Relaxed structures: Cu2CdGeSe4

One point defect at a time was put into Cu2CdGeSe4: Cu-on-Ge antisite; Se vacancy; Cd vacancy. The perfect cell has 32 atoms. Its lattice was held, and the atoms relaxed.

A neutral Cu-on-Ge antisite in Cu2CdGeSe4 (I-42m), 32-atom cell, relaxed in r2SCAN (VASP):
{"group": "I-4m2", "cell": {"a": 8.17, "c": 22.171}, "sites": [["Cd", "4e", 0, 0, 0.2531], ["Cd", "4f", 0, 0.5, 0.0063], ["Cu", "2b", 0, 0, 0.5], ["Cu", "16j", 0.2444, 0.2528, 0.3767], ["Ge", "2a", 0, 0, 0], ["Ge", "2c", 0, 0.5, 0.25], ["Ge", "2d", 0, 0.5, 0.75], ["Se", "8i", 0, 0.2269, 0.4334], ["Se", "8i", 0, 0.2327, 0.9332], ["Se", "8i", 0, 0.2665, 0.1832], ["Se", "8i", 0, 0.2711, 0.6805]]}

A neutral Cu-on-Ge antisite in Cu2CdGeSe4 (I-42m), 32-atom cell, relaxed in PBEsol (VASP):
{"group": "I-4m2", "cell": {"a": 8.116, "c": 22.061}, "sites": [["Cd", "4e", 0, 0, 0.2526], ["Cd", "4f", 0, 0.5, 0.0063], ["Cu", "2b", 0, 0, 0.5], ["Cu", "16j", 0.245, 0.2524, 0.3766], ["Ge", "2a", 0, 0, 0], ["Ge", "2c", 0, 0.5, 0.25], ["Ge", "2d", 0, 0.5, 0.75], ["Se", "8i", 0, 0.2264, 0.4333], ["Se", "8i", 0, 0.2353, 0.9325], ["Se", "8i", 0, 0.2646, 0.1821], ["Se", "8i", 0, 0.2686, 0.6797]]}

A neutral Se vacancy in Cu2CdGeSe4 (I-42m), 32-atom cell, relaxed in r2SCAN (VASP):
31
Lattice="5.7773 -5.7773 0 -5.7773 -5.7773 0 0 5.7773 -11.0857" pbc="T T T"
Ge -2.921 -2.856 -11.062
Ge 2.841 -2.841 -11.076
Cd -0.005 0.005 -11.053
Se -1.581 -4.196 -9.589
Se -4.255 -1.522 -9.579
Se -1.587 1.587 -9.626
Se 1.53 -1.53 -9.544
Cu -0.096 -2.841 -8.255
Cu -3.011 0.13 -8.346
Cu 2.841 0.096 -8.255
Cu -0.13 3.011 -8.346
Se -1.421 -1.211 -7.067
Se 1.211 1.421 -7.067
Se 1.205 -4.441 -7.022
Se 4.441 -1.205 -7.022
Cd -2.384 -3.393 -5.97
Cd 2.805 -2.805 -5.773
Ge -0.013 0.013 -5.528
Ge 0.365 -6.142 -5.367
Se 4.359 -4.359 -4.167
Se -1.177 -4.601 -4.067
Se 1.32 -1.32 -4.059
Cu -2.855 -5.783 -2.867
Cu 0.005 -2.922 -2.867
Cu -0.321 -9.06 -2.402
Cu 3.283 -5.456 -2.402
Se -1.584 -7.303 -1.483
Se -4.176 -4.241 -1.529
Se 1.526 -4.193 -1.483
Se -1.537 -1.601 -1.529
Cd 5.752 -5.752 -0.026

A neutral Se vacancy in Cu2CdGeSe4 (I-42m), 32-atom cell, relaxed in PBEsol (VASP):
31
Lattice="5.739 -5.739 0 -5.739 -5.739 0 0 5.739 -11.0303" pbc="T T T"
Ge -2.909 -2.83 -11.003
Ge 2.815 -2.815 -11.011
Cd 0.004 -0.004 -10.979
Se -1.568 1.568 -9.562
Se -1.561 -4.178 -9.528
Se -4.251 -1.488 -9.516
Se 1.511 -1.511 -9.447
Cu -3.006 0.145 -8.316
Cu -0.145 3.006 -8.316
Cu -0.118 -2.817 -8.193
Cu 2.817 0.118 -8.193
Se -1.441 -1.188 -7.052
Se 1.188 1.441 -7.052
Se 1.189 -4.406 -6.987
Se 4.406 -1.189 -6.987
Cd -2.291 -3.449 -6.045
Cd 2.776 -2.776 -5.741
Ge -0.014 0.014 -5.502
Ge 0.385 -6.124 -5.325
Se -1.165 -4.574 -4.053
Se 4.312 -4.312 -4.143
Se 1.321 -1.321 -4.017
Cu -2.824 -5.751 -2.86
Cu 0.012 -2.915 -2.86
Cu -0.337 -9.032 -2.362
Cu 3.292 -5.402 -2.362
Se -1.557 -7.244 -1.483
Se -4.141 -4.229 -1.538
Se 1.505 -4.182 -1.483
Se -1.51 -1.598 -1.538
Cd 5.703 -5.703 -0.047

A neutral Cd vacancy in Cu2CdGeSe4 (I-42m), 32-atom cell, relaxed in r2SCAN (VASP):
{"group": "I-4m2", "cell": {"a": 8.17, "c": 22.171}, "sites": [["Cd", "2b", 0, 0, 0.5], ["Cd", "2c", 0, 0.5, 0.25], ["Cd", "2d", 0, 0.5, 0.75], ["Cu", "16j", 0.2393, 0.2496, 0.879], ["Ge", "4e", 0, 0, 0.2516], ["Ge", "4f", 0, 0.5, 0.5037], ["Se", "8i", 0, 0.2292, 0.1823], ["Se", "8i", 0, 0.2334, 0.6798], ["Se", "8i", 0, 0.2528, 0.9402], ["Se", "8i", 0, 0.2718, 0.4328]]}

A neutral Cd vacancy in Cu2CdGeSe4 (I-42m), 32-atom cell, relaxed in PBEsol (VASP):
{"group": "I-4m2", "cell": {"a": 8.116, "c": 22.061}, "sites": [["Cd", "2b", 0, 0, 0.5], ["Cd", "2c", 0, 0.5, 0.25], ["Cd", "2d", 0, 0.5, 0.75], ["Cu", "16j", 0.2392, 0.2492, 0.8789], ["Ge", "4e", 0, 0, 0.2519], ["Ge", "4f", 0, 0.5, 0.5039], ["Se", "8i", 0, 0.2311, 0.1813], ["Se", "8i", 0, 0.2361, 0.6787], ["Se", "8i", 0, 0.2483, 0.9405], ["Se", "8i", 0, 0.2702, 0.4321]]}
